Relaxed structures: TaNbW6S12Se4

In TaNbW6S12Se4, every Nb atom was replaced by V or Hf. Each began in the structure of TaNbW6S12Se4, and the atoms and the lattice relaxed within its symmetry.

TaNbW6S12Se4 (Imm2), relaxed in rVV10:
{"group": "Imm2", "cell": {"a": 3.278, "b": 50.51, "c": 5.678}, "sites": [["Nb", "2b", 0, 0.5, 0.6694], ["S", "4d", 0, 0.0966, 0.6668], ["S", "4d", 0, 0.1585, 0.6667], ["S", "4d", 0, 0.2191, 0.3333], ["S", "4d", 0, 0.2809, 0.3333], ["S", "4d", 0, 0.3415, 0.6667], ["S", "4d", 0, 0.4034, 0.6666], ["Se", "4d", 0, 0.0354, 0.3337], ["Se", "4d", 0, 0.4651, 0.3329], ["Ta", "2a", 0, 0, 0.6637], ["W", "4d", 0, 0.1276, 0.3334], ["W", "4d", 0, 0.25, 0.6666], ["W", "4d", 0, 0.3724, 0.3334]]}
